Fe3Pd2BiAs (Fd-3m)

The starting structure is that of Pd5SbAs (Fd-3m), with the Pd on one of its sites replaced by Fe, and Sb replaced by Bi.

VASP relaxed the atoms and the lattice in PBE, with PBE PAW potentials (Fe_pv, As, Pd, Bi), a 520 eV cutoff, Gaussian smearing of 0.1 eV and 4×4×4 k-points along the computed cell's own vectors. The spins are collinear and spin–orbit coupling is left out, so no moment has an orbital part. An atom's moment is the part within a sphere round it, so the atoms' moments needn't add up to the cell's. In a test, such moments on V to Ni lay typically 0.2 to 0.4 μB from measured ordered moments. In a test, a search of spin orders like the one below ended with antiparallel spins for three in four known antiferromagnets, and with parallel ones for seven in eight ferromagnets.

Computing times, on virtual CPUs of a shared server
Method | k-points | Work | Runs | Total CPU time
PBE (VASP) | 4×4×4 | 1 cell of 28 atoms, relaxed | 5 | 4.9 h
A total includes any relaxation, mostly from another method's geometry, and further runs for band edges, spin states, other properties or references, whose cells and meshes can differ.

A machine-learned potential finds that the relaxed structure, once disturbed, distorts and gains about 122 meV per atom or more. The PBE formation energy is against the pure elements, each relaxed by the same method, and has no fitted corrections. In a test on known compounds, such values lay typically 0.05 eV per atom from measured enthalpies, and over 0.18 in one case of ten.

The crystal is cubic (Fd-3m). Its 28-atom cell in POSCAR format:
Fe3Pd2BiAs
1.0
0 6.1054 6.1054
6.1054 0 6.1054
6.1054 6.1054 0
Fe As Pd Bi
12 4 8 4
Direct
0.2832 0.7168 0.2832
0.5332 0.9668 0.9668
0.9668 0.5332 0.5332
0.5332 0.9668 0.5332
0.9668 0.9668 0.5332
0.5332 0.5332 0.9668
0.2832 0.2832 0.7168
0.7168 0.2832 0.2832
0.2832 0.7168 0.7168
0.7168 0.7168 0.2832
0.9668 0.5332 0.9668
0.7168 0.2832 0.7168
0.625 0.625 0.625
0.125 0.625 0.625
0.625 0.125 0.625
0.625 0.625 0.125
0.3555 0.3555 0.3555
0.3165 0.8945 0.8945
0.8945 0.3165 0.8945
0.8945 0.8945 0.3165
0.3555 0.9335 0.3555
0.3555 0.3555 0.9335
0.9335 0.3555 0.3555
0.8945 0.8945 0.8945
0.125 0.125 0.125
0.625 0.125 0.125
0.125 0.625 0.125
0.125 0.125 0.625

Spin moments in μB, in the same order of atoms:
PBE: 2.54 2.54 2.54 2.54 2.54 2.54 2.54 2.54 2.54 2.54 2.54 2.54 −0.10 −0.10 −0.10 −0.10 0.08 0.08 0.08 0.08 0.08 0.08 0.08 0.08 −0.05 −0.05 −0.05 −0.05

Property | Method and value
Net spin moment of the 28-atom cell | PBE gives 30.77 μB
Formation energy | PBE gives 0.141 eV/atom
Volume | PBE gives 16.26 Å³ per atom

In PBE the state given has parallel spins, and no gap or one of under 0.1 eV. Its spins started with sizes of 3 μB on Fe. The crystal was first relaxed from a start with parallel spins, and two other patterns of signs were then tried at that geometry. The first state is the one given. The nearest other had antiparallel spins that don't cancel, with a net moment of 25.68 μB for this cell, and lay 4 meV per atom of Fe above it. So small a difference leaves the true order open. The relaxation kept the symmetry of the atoms and their starting spins. Any distortions of under 0.02 Å were then averaged out.

As the formation energy is positive, the crystal is unstable against its elements in this method.